Relaxed structures: SnO

In SnO, one O atom in 16 was replaced by F or P. All runs used one cell of 32 atoms, in which the atoms and the lattice relaxed.

SnO (P4/nmm), relaxed in revPBE+D3(BJ) (CP2K):
{"group": "P4/nmm", "origin": 2, "cell": {"a": 3.866, "c": 4.682}, "sites": [["O", "2a", 0.25, 0.75, 0], ["Sn", "2c", 0.25, 0.25, 0.2493]]}

F substituting for O in SnO (P4/nmm), 1 in 16, relaxed in r2SCAN+D3(BJ) (our DFT code):
{"group": "I-42m", "cell": {"a": 10.731, "c": 9.395}, "sites": [["F", "2a", 0, 0, 0], ["O", "2b", 0, 0, 0.5], ["O", "4c", 0, 0.5, 0], ["O", "8f", 0, 0.2462, 0], ["O", "8g", 0, 0.25, 0.5], ["O", "8i", 0.2486, 0.2486, 0.4986], ["Sn", "8i", 0.1234, 0.1234, 0.3754], ["Sn", "8i", 0.1342, 0.1342, 0.8713], ["Sn", "16j", 0.1246, 0.375, 0.6229]]}

F substituting for O in SnO (P4/nmm), 1 in 16, relaxed in r2SCAN+rVV10 (our DFT code):
{"group": "I-42m", "cell": {"a": 10.726, "c": 9.372}, "sites": [["F", "2a", 0, 0, 0], ["O", "2b", 0, 0, 0.5], ["O", "4c", 0, 0.5, 0], ["O", "8f", 0, 0.2462, 0], ["O", "8g", 0, 0.25, 0.5], ["O", "8i", 0.2486, 0.2486, 0.4986], ["Sn", "8i", 0.1234, 0.1234, 0.3751], ["Sn", "8i", 0.1341, 0.1341, 0.8709], ["Sn", "16j", 0.1246, 0.375, 0.6232]]}

F substituting for O in SnO (P4/nmm), 1 in 16, relaxed in revPBE+D3(BJ) (CP2K):
{"group": "I-42m", "cell": {"a": 10.933, "c": 9.269}, "sites": [["F", "2a", 0, 0, 0], ["O", "2b", 0, 0, 0.5], ["O", "4c", 0, 0.5, 0], ["O", "8f", 0, 0.2464, 0], ["O", "8g", 0, 0.25, 0.5], ["O", "8i", 0.2485, 0.2485, 0.4989], ["Sn", "8i", 0.1234, 0.1234, 0.3711], ["Sn", "8i", 0.1344, 0.1344, 0.8676], ["Sn", "16j", 0.1244, 0.375, 0.6269]]}

P substituting for O in SnO (P4/nmm), 1 in 16, relaxed in r2SCAN+D3(BJ) (our DFT code):
{"group": "I-42m", "cell": {"a": 10.881, "c": 9.528}, "sites": [["O", "2b", 0, 0, 0.5], ["O", "4c", 0, 0.5, 0], ["O", "8f", 0, 0.2648, 0], ["O", "8g", 0, 0.2516, 0.5], ["O", "8i", 0.248, 0.248, 0.507], ["P", "2a", 0, 0, 0], ["Sn", "8i", 0.1256, 0.1256, 0.3835], ["Sn", "8i", 0.1404, 0.1404, 0.8712], ["Sn", "16j", 0.1218, 0.3778, 0.1209]]}

P substituting for O in SnO (P4/nmm), 1 in 16, relaxed in PBE+D3(BJ) (our DFT code):
{"group": "I-42m", "cell": {"a": 10.991, "c": 9.489}, "sites": [["O", "2b", 0, 0, 0.5], ["O", "4c", 0, 0.5, 0], ["O", "8f", 0, 0.2637, 0], ["O", "8g", 0, 0.2517, 0.5], ["O", "8i", 0.248, 0.248, 0.5072], ["P", "2a", 0, 0, 0], ["Sn", "8i", 0.1255, 0.1255, 0.3811], ["Sn", "8i", 0.1403, 0.1403, 0.8695], ["Sn", "16j", 0.1219, 0.3777, 0.1227]]}

P substituting for O in SnO (P4/nmm), 1 in 16, relaxed in r2SCAN+rVV10 (our DFT code):
{"group": "I-42m", "cell": {"a": 10.877, "c": 9.502}, "sites": [["O", "2b", 0, 0, 0.5], ["O", "4c", 0, 0.5, 0], ["O", "8f", 0, 0.2648, 0], ["O", "8g", 0, 0.2516, 0.5], ["O", "8i", 0.2479, 0.2479, 0.507], ["P", "2a", 0, 0, 0], ["Sn", "8i", 0.1256, 0.1256, 0.383], ["Sn", "8i", 0.1405, 0.1405, 0.8707], ["Sn", "16j", 0.1218, 0.3778, 0.1212]]}

P substituting for O in SnO (P4/nmm), 1 in 16, relaxed in revPBE+D3(BJ) (CP2K):
{"group": "I-42m", "cell": {"a": 11.065, "c": 9.351}, "sites": [["O", "2b", 0, 0, 0.5], ["O", "4c", 0, 0.5, 0], ["O", "8f", 0, 0.263, 0], ["O", "8g", 0, 0.2515, 0.5], ["O", "8i", 0.2483, 0.2483, 0.5068], ["P", "2a", 0, 0, 0], ["Sn", "8i", 0.1255, 0.1255, 0.3778], ["Sn", "8i", 0.1396, 0.1396, 0.867], ["Sn", "16j", 0.1221, 0.3775, 0.1253]]}
